Relaxed structures from a DFT study of 2H-WS2 (P63/mmc) with Ta on 12.5% of the W sites (2.3×10²¹ cm⁻³); bulk layered crystal, periodic array of neutral dopants, at the undoped r2SCAN+rVV10 lattice

They can include metastable forms, forms that only their symmetry keeps from distorting, and reference structures, such as a clean host or a free molecule. Many lattices were held, and may come from another functional.

A doped cell (TaW7S16), relaxed in r2SCAN+rVV10 on the undoped crystal's lattice:
{"group": "P-6m2", "cell": {"a": 6.341, "c": 12.494}, "sites": [["S", "2g", 0, 0, 0.1253], ["S", "2h", "1/3", "2/3", 0.3757], ["S", "6n", 0.3374, 0.1687, 0.3741], ["S", "6n", 0.5, 0.0001, 0.1253], ["Ta", "1b", 0, 0, 0.5], ["W", "1c", "1/3", "2/3", 0], ["W", "3j", 0.3334, 0.1667, 0], ["W", "3k", 0.5004, 0.0008, 0.5]]}
